Nb9Os4Fe2 (Cmm2)

The starting structure is that of Ta3Os2 (Cmm2), with the Os on one of its sites replaced by Fe, and Ta replaced by Nb.

VASP relaxed the atoms and the lattice in PBE, with PBE PAW potentials (Fe_pv, Nb_pv, Os), a 520 eV cutoff, Gaussian smearing of 0.1 eV and 3×3×5 k-points along the computed cell's own vectors. The spins are collinear and spin–orbit coupling is left out, so no moment has an orbital part. An atom's moment is the part within a sphere round it, so the atoms' moments needn't add up to the cell's. In a test, such moments on V to Ni lay typically 0.2 to 0.4 μB from measured ordered moments. In a test, a search of spin orders like the one below ended with antiparallel spins for three in four known antiferromagnets, and with parallel ones for seven in eight ferromagnets.

Computing times, on virtual CPUs of a shared Intel Xeon server
Method | k-points | Work | Runs | Total CPU time
PBE (VASP) | 3×3×5 | 1 cell of 30 atoms, relaxed | 5 | 8.6 h
A total includes any relaxation, mostly from another method's geometry, and further runs for band edges, spin states, other properties or references, whose cells and meshes can differ.

The PBE formation energy is against the pure elements, each relaxed by the same method, and has no fitted corrections. In a test on known compounds, such values lay typically 0.05 eV per atom from measured enthalpies, and over 0.18 in one case of ten. It doesn't show whether the crystal is stable against other compounds.

The crystal is orthorhombic, Cmm2 (No. 35), with a = 13.861 Å, b = 13.864 Å, c = 5.091 Å. These and the sites are of the conventional cell, and the computed one has 30 atoms.

Element | Site | Position | Spin moment in PBE (μB)
Fe | 8f | 0.0895, 0.1633, 0.0017 | 1.21
Nb | 4e | 0, 0.1067, 0.4989 | −0.03
Nb | 4d | 0.3973, 0, 0.9915 | −0.05
Nb | 8f | 0.1669, 0.2048, 0.4999 | −0.10
Nb | 8f | 0.2968, 0.1691, 0.0025 | −0.05
Nb | 4d | 0.1775, 0, 0.7524 | −0.06
Nb | 4e | 0, 0.3157, 0.7575 | −0.06
Nb | 4d | 0.1785, 0, 0.2518 | −0.07
Os | 2b | 0, 1/2, 0.4771 | −0.02
Os | 2a | 0, 0, 0.0007 | 0.08
Os | 8f | 0.3387, 0.0958, 0.4988 | −0.02
Os | 4e | 0, 0.3149, 0.2531 | −0.01

Property | Method and value
Net spin moment of the 30-atom cell | PBE gives 3.44 μB
Formation energy | PBE gives −0.156 eV/atom
Volume | PBE gives 16.30 Å³ per atom

In PBE the state given has parallel spins, and no gap or one of under 0.1 eV. Its spins started with sizes of 3 μB on Fe. The crystal was first relaxed from a start with parallel spins, and two other patterns of signs were then tried at that geometry. The first state is the one given. The nearest other had antiparallel spins that cancel, and lay within 1 meV per atom of Fe of it, above or below. So small a difference leaves the true order open. The relaxation kept the symmetry of the atoms and their starting spins. Any distortions of under 0.02 Å were then averaged out.